Relaxed structures: LaAl2Ge2

A uniaxial stress strained LaAl2Ge2 along [0001]. Positive strain is tensile. The atoms and the rest of the lattice relaxed, so that the only stress is the imposed one.

LaAl2Ge2 (P-3m1), relaxed in AM05 (Quantum ESPRESSO):
{"group": "P-3m1", "cell": {"a": 4.277, "c": 6.935}, "sites": [["Al", "2d", "1/3", "2/3", 0.6387], ["Ge", "2d", "1/3", "2/3", 0.2693], ["La", "1a", 0, 0, 0]]}

LaAl2Ge2 (P-3m1), -2% uniaxial strain along [0001], relaxed in PBEsol (our DFT code):
{"group": "P-3m1", "cell": {"a": 4.312, "c": 6.793}, "sites": [["Al", "2d", "1/3", "2/3", 0.6417], ["Ge", "2d", "1/3", "2/3", 0.2675], ["La", "1a", 0, 0, 0]]}

LaAl2Ge2 (P-3m1), -2% uniaxial strain along [0001], relaxed in AM05 (Quantum ESPRESSO):
{"group": "P-3m1", "cell": {"a": 4.307, "c": 6.797}, "sites": [["Al", "2d", "1/3", "2/3", 0.6419], ["Ge", "2d", "1/3", "2/3", 0.2682], ["La", "1a", 0, 0, 0]]}

LaAl2Ge2 (P-3m1), -2% uniaxial strain along [0001], relaxed in r2SCAN (our DFT code):
{"group": "P-3m1", "cell": {"a": 4.323, "c": 6.911}, "sites": [["Al", "2d", "1/3", "2/3", 0.6383], ["Ge", "2d", "1/3", "2/3", 0.2716], ["La", "1a", 0, 0, 0]]}

LaAl2Ge2 (P-3m1), -2% uniaxial strain along [0001], relaxed in PBE (CP2K):
{"group": "P-3m1", "cell": {"a": 4.383, "c": 6.885}, "sites": [["Al", "2d", "1/3", "2/3", 0.6427], ["Ge", "2d", "1/3", "2/3", 0.2713], ["La", "1a", 0, 0, 0]]}

LaAl2Ge2 (P-3m1), -1% uniaxial strain along [0001], relaxed in PBEsol (our DFT code):
{"group": "P-3m1", "cell": {"a": 4.297, "c": 6.862}, "sites": [["Al", "2d", "1/3", "2/3", 0.6402], ["Ge", "2d", "1/3", "2/3", 0.2681], ["La", "1a", 0, 0, 0]]}

LaAl2Ge2 (P-3m1), -1% uniaxial strain along [0001], relaxed in AM05 (Quantum ESPRESSO):
{"group": "P-3m1", "cell": {"a": 4.292, "c": 6.866}, "sites": [["Al", "2d", "1/3", "2/3", 0.6403], ["Ge", "2d", "1/3", "2/3", 0.2688], ["La", "1a", 0, 0, 0]]}

LaAl2Ge2 (P-3m1), -1% uniaxial strain along [0001], relaxed in r2SCAN (our DFT code):
{"group": "P-3m1", "cell": {"a": 4.308, "c": 6.982}, "sites": [["Al", "2d", "1/3", "2/3", 0.6369], ["Ge", "2d", "1/3", "2/3", 0.2723], ["La", "1a", 0, 0, 0]]}

LaAl2Ge2 (P-3m1), -1% uniaxial strain along [0001], relaxed in PBE (CP2K):
{"group": "P-3m1", "cell": {"a": 4.368, "c": 6.955}, "sites": [["Al", "2d", "1/3", "2/3", 0.641], ["Ge", "2d", "1/3", "2/3", 0.2718], ["La", "1a", 0, 0, 0]]}

LaAl2Ge2 (P-3m1), +1% uniaxial strain along [0001], relaxed in PBEsol (our DFT code):
{"group": "P-3m1", "cell": {"a": 4.266, "c": 7.001}, "sites": [["Al", "2d", "1/3", "2/3", 0.6372], ["Ge", "2d", "1/3", "2/3", 0.2692], ["La", "1a", 0, 0, 0]]}

LaAl2Ge2 (P-3m1), +1% uniaxial strain along [0001], relaxed in AM05 (Quantum ESPRESSO):
{"group": "P-3m1", "cell": {"a": 4.262, "c": 7.005}, "sites": [["Al", "2d", "1/3", "2/3", 0.6372], ["Ge", "2d", "1/3", "2/3", 0.2697], ["La", "1a", 0, 0, 0]]}

LaAl2Ge2 (P-3m1), +1% uniaxial strain along [0001], relaxed in r2SCAN (our DFT code):
{"group": "P-3m1", "cell": {"a": 4.276, "c": 7.123}, "sites": [["Al", "2d", "1/3", "2/3", 0.6345], ["Ge", "2d", "1/3", "2/3", 0.2735], ["La", "1a", 0, 0, 0]]}

LaAl2Ge2 (P-3m1), +1% uniaxial strain along [0001], relaxed in PBE (CP2K):
{"group": "P-3m1", "cell": {"a": 4.338, "c": 7.096}, "sites": [["Al", "2d", "1/3", "2/3", 0.6379], ["Ge", "2d", "1/3", "2/3", 0.2726], ["La", "1a", 0, 0, 0]]}

LaAl2Ge2 (P-3m1), +2% uniaxial strain along [0001], relaxed in PBEsol (our DFT code):
{"group": "P-3m1", "cell": {"a": 4.25, "c": 7.07}, "sites": [["Al", "2d", "1/3", "2/3", 0.6358], ["Ge", "2d", "1/3", "2/3", 0.2696], ["La", "1a", 0, 0, 0]]}

LaAl2Ge2 (P-3m1), +2% uniaxial strain along [0001], relaxed in AM05 (Quantum ESPRESSO):
{"group": "P-3m1", "cell": {"a": 4.247, "c": 7.074}, "sites": [["Al", "2d", "1/3", "2/3", 0.6357], ["Ge", "2d", "1/3", "2/3", 0.2701], ["La", "1a", 0, 0, 0]]}

LaAl2Ge2 (P-3m1), +2% uniaxial strain along [0001], relaxed in r2SCAN (our DFT code):
{"group": "P-3m1", "cell": {"a": 4.26, "c": 7.193}, "sites": [["Al", "2d", "1/3", "2/3", 0.6333], ["Ge", "2d", "1/3", "2/3", 0.2739], ["La", "1a", 0, 0, 0]]}

LaAl2Ge2 (P-3m1), +2% uniaxial strain along [0001], relaxed in PBE (CP2K):
{"group": "P-3m1", "cell": {"a": 4.323, "c": 7.166}, "sites": [["Al", "2d", "1/3", "2/3", 0.6364], ["Ge", "2d", "1/3", "2/3", 0.273], ["La", "1a", 0, 0, 0]]}

LaAl2Ge2 (P-3m1), +2% uniaxial strain along [0001], other dimensions held, relaxed in PBEsol (our DFT code):
{"group": "P-3m1", "cell": {"a": 4.282, "c": 7.07}, "sites": [["Al", "2d", "1/3", "2/3", 0.6366], ["Ge", "2d", "1/3", "2/3", 0.2699], ["La", "1a", 0, 0, 0]]}

LaAl2Ge2 (P-3m1), +2% uniaxial strain along [0001], other dimensions held, relaxed in AM05 (Quantum ESPRESSO):
{"group": "P-3m1", "cell": {"a": 4.277, "c": 7.074}, "sites": [["Al", "2d", "1/3", "2/3", 0.6366], ["Ge", "2d", "1/3", "2/3", 0.2705], ["La", "1a", 0, 0, 0]]}

LaAl2Ge2 (P-3m1), +2% uniaxial strain along [0001], other dimensions held, relaxed in r2SCAN (our DFT code):
{"group": "P-3m1", "cell": {"a": 4.292, "c": 7.193}, "sites": [["Al", "2d", "1/3", "2/3", 0.6339], ["Ge", "2d", "1/3", "2/3", 0.2742], ["La", "1a", 0, 0, 0]]}

LaAl2Ge2 (P-3m1), +2% uniaxial strain along [0001], other dimensions held, relaxed in PBE (CP2K):
{"group": "P-3m1", "cell": {"a": 4.353, "c": 7.166}, "sites": [["Al", "2d", "1/3", "2/3", 0.6372], ["Ge", "2d", "1/3", "2/3", 0.2733], ["La", "1a", 0, 0, 0]]}
